Relaxed structures: NbWGeSi3

Hydrostatic pressure was applied to NbWGeSi3. The atoms and the lattice relaxed at each pressure.

NbWGeSi3 (Cm), relaxed in PBEsol (GPAW):
{"group": "Cm", "cell": {"a": 8.691, "b": 3.257, "c": 6.527, "beta": 111.84}, "sites": [["Ge", "2a", 0.3326, 0, 0.1683], ["Nb", "2a", 0.0008, 0, 0.998], ["Si", "2a", 0.1642, 0.5, 0.8227], ["Si", "2a", 0.1655, 0.5, 0.3412], ["Si", "2a", 0.335, 0, 0.6655], ["W", "2a", 0.0019, 0, 0.5044]]}

NbWGeSi3 (Cm), relaxed in PBE (VASP):
{"group": "Cm", "cell": {"a": 8.758, "b": 3.285, "c": 6.595, "beta": 111.87}, "sites": [["Ge", "2a", 0.3327, 0, 0.1693], ["Nb", "2a", 0.0008, 0, 0.9973], ["Si", "2a", 0.1637, 0.5, 0.8208], ["Si", "2a", 0.1653, 0.5, 0.3426], ["Si", "2a", 0.3351, 0, 0.6648], ["W", "2a", 0.0024, 0, 0.5051]]}

NbWGeSi3 (Cm), relaxed in LAK (VASP):
{"group": "Cm", "cell": {"a": 8.728, "b": 3.288, "c": 6.606, "beta": 111.96}, "sites": [["Ge", "2a", 0.3328, 0, 0.171], ["Nb", "2a", 0.0007, 0, 0.9973], ["Si", "2a", 0.1637, 0.5, 0.819], ["Si", "2a", 0.1657, 0.5, 0.3441], ["Si", "2a", 0.3346, 0, 0.6635], ["W", "2a", 0.0025, 0, 0.5052]]}

NbWGeSi3 (Cm), at 2 GPa, relaxed in r2SCAN (VASP):
{"group": "Cm", "cell": {"a": 8.661, "b": 3.259, "c": 6.531, "beta": 111.91}, "sites": [["Ge", "2a", 0.3327, 0, 0.1691], ["Nb", "2a", 0.0007, 0, 0.9978], ["Si", "2a", 0.164, 0.5, 0.8215], ["Si", "2a", 0.1657, 0.5, 0.3421], ["Si", "2a", 0.3349, 0, 0.665], ["W", "2a", 0.002, 0, 0.5045]]}

NbWGeSi3 (Cm), at 2 GPa, relaxed in PBEsol (GPAW):
{"group": "Cm", "cell": {"a": 8.666, "b": 3.245, "c": 6.503, "beta": 111.82}, "sites": [["Ge", "2a", 0.3324, 0, 0.1681], ["Nb", "2a", 0.0008, 0, 0.998], ["Si", "2a", 0.1644, 0.5, 0.823], ["Si", "2a", 0.1657, 0.5, 0.3412], ["Si", "2a", 0.3348, 0, 0.6655], ["W", "2a", 0.0019, 0, 0.5043]]}

NbWGeSi3 (Cm), at 4 GPa, relaxed in r2SCAN (VASP):
{"group": "Cm", "cell": {"a": 8.638, "b": 3.247, "c": 6.507, "beta": 111.89}, "sites": [["Ge", "2a", 0.3325, 0, 0.1689], ["Nb", "2a", 0.0007, 0, 0.9978], ["Si", "2a", 0.1642, 0.5, 0.8218], ["Si", "2a", 0.1659, 0.5, 0.342], ["Si", "2a", 0.3347, 0, 0.665], ["W", "2a", 0.002, 0, 0.5044]]}

NbWGeSi3 (Cm), at 4 GPa, relaxed in PBEsol (GPAW):
{"group": "Cm", "cell": {"a": 8.642, "b": 3.234, "c": 6.481, "beta": 111.81}, "sites": [["Ge", "2a", 0.3323, 0, 0.1679], ["Nb", "2a", 0.0008, 0, 0.998], ["Si", "2a", 0.1646, 0.5, 0.8232], ["Si", "2a", 0.1659, 0.5, 0.3411], ["Si", "2a", 0.3347, 0, 0.6655], ["W", "2a", 0.0018, 0, 0.5042]]}

NbWGeSi3 (Cm), at 8 GPa, relaxed in r2SCAN (VASP):
{"group": "Cm", "cell": {"a": 8.593, "b": 3.226, "c": 6.464, "beta": 111.86}, "sites": [["Ge", "2a", 0.3322, 0, 0.1685], ["Nb", "2a", 0.0007, 0, 0.9979], ["Si", "2a", 0.1646, 0.5, 0.8224], ["Si", "2a", 0.1663, 0.5, 0.342], ["Si", "2a", 0.3344, 0, 0.665], ["W", "2a", 0.0019, 0, 0.5043]]}

NbWGeSi3 (Cm), at 8 GPa, relaxed in PBEsol (GPAW):
{"group": "Cm", "cell": {"a": 8.598, "b": 3.214, "c": 6.439, "beta": 111.79}, "sites": [["Ge", "2a", 0.332, 0, 0.1676], ["Nb", "2a", 0.0008, 0, 0.9981], ["Si", "2a", 0.165, 0.5, 0.8237], ["Si", "2a", 0.1662, 0.5, 0.3411], ["Si", "2a", 0.3343, 0, 0.6654], ["W", "2a", 0.0017, 0, 0.5041]]}

NbWGeSi3 (Cm), at 8 GPa, relaxed in PBE (VASP):
{"group": "Cm", "cell": {"a": 8.658, "b": 3.239, "c": 6.499, "beta": 111.82}, "sites": [["Ge", "2a", 0.3321, 0, 0.1685], ["Nb", "2a", 0.0008, 0, 0.9975], ["Si", "2a", 0.1646, 0.5, 0.822], ["Si", "2a", 0.1661, 0.5, 0.3425], ["Si", "2a", 0.3343, 0, 0.6648], ["W", "2a", 0.0021, 0, 0.5048]]}

NbWGeSi3 (Cm), at 8 GPa, relaxed in LAK (VASP):
{"group": "Cm", "cell": {"a": 8.634, "b": 3.243, "c": 6.512, "beta": 111.9}, "sites": [["Ge", "2a", 0.3321, 0, 0.1701], ["Nb", "2a", 0.0007, 0, 0.9973], ["Si", "2a", 0.1647, 0.5, 0.8203], ["Si", "2a", 0.1665, 0.5, 0.3439], ["Si", "2a", 0.3338, 0, 0.6635], ["W", "2a", 0.0022, 0, 0.5048]]}
